Relaxed structures: In2GaAlO6

A uniaxial stress strained In2GaAlO6 along [11-20]. Positive strain is tensile. The atoms and the rest of the lattice relaxed, so that the only stress is the imposed one.

In2GaAlO6 (R3), -3% uniaxial strain along [11-20], relaxed in PBEsol (VASP):
10
Lattice="2.5264 -1.5463 4.5744 0.0003 3.0239 4.5515 -2.5266 -1.5468 4.5743" pbc="T T T"
Al 0.003 0.005 2.05
In 0.018 -0.04 5.029
O 0.998 1.727 5.647
O 0.95 -1.819 5.67
O -1.965 -0.004 5.678
O -1.048 -1.368 7.912
O 1.629 -0.337 7.908
O -0.56 1.589 7.904
Ga -0.007 -0.021 8.857
In -0.018 -0.077 11.845

In2GaAlO6 (R3), -1.5% uniaxial strain along [11-20], relaxed in PBEsol (VASP):
10
Lattice="2.5656 -1.5237 4.551 0.0001 3.0158 4.5406 -2.5656 -1.5237 4.551" pbc="T T T"
Al 0.001 0.003 2.039
In 0.009 -0.019 5.013
O 0.967 -1.789 5.642
O -1.991 0.015 5.646
O 1.017 1.731 5.631
O -1.071 -1.337 7.876
O 1.655 -0.313 7.874
O -0.575 1.597 7.873
Ga -0.003 -0.009 8.818
In -0.009 -0.036 11.801

In2GaAlO6 (R3), +1.5% uniaxial strain along [11-20], relaxed in PBEsol (VASP):
10
Lattice="2.6434 -1.486 4.5106 -0.0003 2.9998 4.52 -2.6441 -1.4861 4.511" pbc="T T T"
Al -0.001 -0.002 2.017
In -0.009 0.017 4.985
O 0.996 -1.738 5.596
O -2.046 0.043 5.591
O 1.05 1.733 5.605
O -1.113 -1.288 7.815
O 1.71 -0.272 7.817
O -0.602 1.606 7.817
Ga 0.003 0.008 8.744
In 0.007 0.031 11.722

In2GaAlO6 (R3), +3% uniaxial strain along [11-20], relaxed in PBEsol (VASP):
10
Lattice="2.6817 -1.47 4.4925 -0.0009 2.9927 4.5106 -2.6839 -1.4701 4.4937" pbc="T T T"
Al -0.003 -0.005 2.007
In -0.018 0.032 4.973
O 1.008 -1.716 5.576
O -2.074 0.055 5.567
O 1.062 1.734 5.593
O -1.132 -1.268 7.788
O 1.739 -0.254 7.791
O -0.616 1.61 7.793
Ga 0.005 0.016 8.71
In 0.014 0.06 11.685

In2GaAlO6 (R3), +3% uniaxial strain along [11-20], other dimensions held, relaxed in PBEsol (VASP):
10
Lattice="2.6828 -1.5038 4.53 0 3.0076 4.53 -2.6828 -1.5038 4.53" pbc="T T T"
Al -0.003 -0.008 2.019
In -0.012 0.009 4.996
O 1.003 -1.754 5.626
O -2.069 0.032 5.613
O 1.06 1.725 5.63
O -0.617 1.599 7.845
O -1.126 -1.317 7.852
O 1.745 -0.284 7.85
Ga 0.007 -0.012 8.766
In 0.011 0.01 11.753
